Relaxed structures: TaNbRu2

Films of TaNbRu2 with (100) faces were cut to different thicknesses. Each has the bulk's composition, and bare surfaces. Indices refer to the conventional cell of the ordered crystal (P2/m). The in-plane lattice was held at the bulk's, and all atoms relaxed.

The (100) surface of TaNbRu2 (P2/m), 4.5 Å film, relaxed in PBEsol (Quantum ESPRESSO):
8
Lattice="3.0572 0 0 0 8.967 0 0 0 15.6724" pbc="T T F"
Nb 0 3.023 6.677
Ta 0 7.496 6.725
Ru 1.529 0.767 6.894
Ru 1.529 5.267 6.941
Ru 1.529 3.01 8.731
Ru 1.529 7.509 8.779
Ta 0 0.781 8.948
Nb 0 5.254 8.996

The (100) surface of TaNbRu2 (P2/m), 9.0 Å film, relaxed in PBEsol (Quantum ESPRESSO):
16
Lattice="3.0572 0 0 0 8.967 0 0 0 20.1886" pbc="T T F"
Nb 0 2.845 6.67
Ta 0 7.299 6.72
Ru 1.529 0.551 6.889
Ru 1.529 5.112 6.915
Ta 0 0.602 8.923
Ru 1.529 2.802 8.925
Nb 0 5.052 8.964
Ru 1.529 7.331 8.992
Ru 1.529 0.6 11.196
Nb 0 2.879 11.224
Ru 1.529 5.13 11.264
Ta 0 7.329 11.266
Ru 1.529 2.82 13.274
Ru 1.529 7.38 13.299
Ta 0 0.632 13.468
Nb 0 5.086 13.519

The (100) surface of TaNbRu2 (P2/m), 13.5 Å film, relaxed in PBEsol (Quantum ESPRESSO):
24
Lattice="3.0572 0 0 0 8.967 0 0 0 24.7049" pbc="T T F"
Nb 0 2.904 6.651
Ta 0 7.461 6.701
Ru 1.529 5.215 6.849
Ru 1.529 0.669 6.956
Ru 1.529 2.947 8.932
Nb 0 5.149 8.861
Ta 0 0.748 9.019
Ru 1.529 7.446 8.964
Ru 1.529 5.189 11.036
Ru 1.529 0.567 11.2
Ta 0 7.307 11.239
Nb 0 2.904 11.365
Nb 0 4.682 13.34
Ta 0 0.279 13.466
Ru 1.529 7.019 13.505
Ru 1.529 2.397 13.669
Ru 1.529 0.141 15.741
Ta 0 6.839 15.686
Nb 0 2.437 15.844
Ru 1.529 4.639 15.773
Ru 1.529 6.917 17.749
Ru 1.529 2.372 17.856
Ta 0 0.125 18.004
Nb 0 4.682 18.054
